Relaxed structures: AgCuAl

Films of AgCuAl with (100) faces were cut to different thicknesses. Each has the bulk's composition, and bare surfaces. The in-plane lattice was held at the bulk's, and all atoms relaxed.

AgCuAl (I4mm), relaxed in r2SCAN (VASP):
{"group": "I4mm", "cell": {"a": 3.113, "c": 8.863}, "sites": [["Ag", "2a", 0, 0, 0.6673], ["Al", "2a", 0, 0, 0.987], ["Cu", "2a", 0, 0, 0.3458]]}

AgCuAl (I4mm), relaxed in PBEsol (GPAW):
{"group": "I4mm", "cell": {"a": 3.13, "c": 8.69}, "sites": [["Ag", "2a", 0, 0, 0.6671], ["Al", "2a", 0, 0, 0.9883], ["Cu", "2a", 0, 0, 0.3446]]}

The (100) surface of AgCuAl (I4mm), 4.7 Å film, relaxed in r2SCAN (VASP):
9
Lattice="8.8547 0 0 0 3.1139 0 0 0 16.1267" pbc="T T F"
Ag 1.521 1.557 6.436
Al 4.256 1.557 6.518
Cu 7.51 1.557 6.767
Al 0.076 0 8.063
Cu 2.963 0 8.063
Ag 5.807 0 8.063
Cu 7.51 1.557 9.36
Al 4.256 1.557 9.609
Ag 1.521 1.557 9.691

The (100) surface of AgCuAl (I4mm), 4.7 Å film, relaxed in PBEsol (GPAW):
9
Lattice="8.6897 0 0 0 3.1304 0 0 0 16.1267" pbc="T T F"
Ag 1.49 1.565 6.44
Al 4.195 1.565 6.514
Cu 7.353 1.565 6.756
Al 0.077 0 8.063
Cu 2.908 0 8.063
Ag 5.697 0 8.063
Cu 7.353 1.565 9.371
Al 4.195 1.565 9.613
Ag 1.49 1.565 9.686

The (100) surface of AgCuAl (I4mm), 6.3 Å film, relaxed in r2SCAN (VASP):
12
Lattice="8.8547 0 0 0 3.1139 0 0 0 17.6901" pbc="T T F"
Ag 1.505 1.557 6.532
Al 4.159 1.557 6.617
Cu 7.652 1.557 6.708
Ag 5.872 0 7.808
Al 0.018 0 8.135
Cu 2.931 0 8.202
Cu 7.358 1.557 9.488
Al 4.446 1.557 9.555
Ag 1.445 1.557 9.882
Cu 3.224 0 10.982
Al 8.587 0 11.073
Ag 5.932 0 11.158

The (100) surface of AgCuAl (I4mm), 6.3 Å film, relaxed in PBEsol (GPAW):
12
Lattice="8.6897 0 0 0 3.1304 0 0 0 17.6901" pbc="T T F"
Ag 1.48 1.565 6.516
Al 4.134 1.565 6.591
Cu 7.446 1.565 6.667
Ag 5.763 0 7.889
Al -0.001 0 8.085
Cu 2.902 0 8.171
Cu 7.247 1.565 9.519
Al 4.344 1.565 9.605
Ag 1.418 1.565 9.801
Cu 3.101 0 11.023
Al 8.479 0 11.099
Ag 5.824 0 11.174

The (100) surface of AgCuAl (I4mm), 7.8 Å film, relaxed in r2SCAN (VASP):
15
Lattice="8.8547 0 0 0 3.1139 0 0 0 19.2535" pbc="T T F"
Ag 1.481 1.557 6.494
Al 4.33 1.557 6.629
Cu 7.49 1.557 6.654
Al 8.79 0 8.026
Cu 2.999 0 8.051
Ag 5.91 0 8.079
Ag 1.47 1.557 9.627
Al 4.263 1.557 9.627
Cu 7.533 1.557 9.627
Cu 2.999 0 11.202
Ag 5.91 0 11.174
Al 8.79 0 11.228
Al 4.33 1.557 12.624
Cu 7.49 1.557 12.599
Ag 1.481 1.557 12.759

The (100) surface of AgCuAl (I4mm), 7.8 Å film, relaxed in PBEsol (GPAW):
15
Lattice="8.6897 0 0 0 3.1304 0 0 0 19.2535" pbc="T T F"
Ag 1.454 1.565 6.475
Al 4.283 1.565 6.595
Cu 7.308 1.565 6.645
Cu 2.937 0 8.023
Al 8.642 0 8.01
Ag 5.792 0 8.106
Ag 1.451 1.565 9.627
Al 4.18 1.565 9.627
Cu 7.399 1.565 9.627
Ag 5.792 0 11.147
Cu 2.937 0 11.23
Al 8.642 0 11.244
Cu 7.308 1.565 12.609
Al 4.283 1.565 12.659
Ag 1.454 1.565 12.779
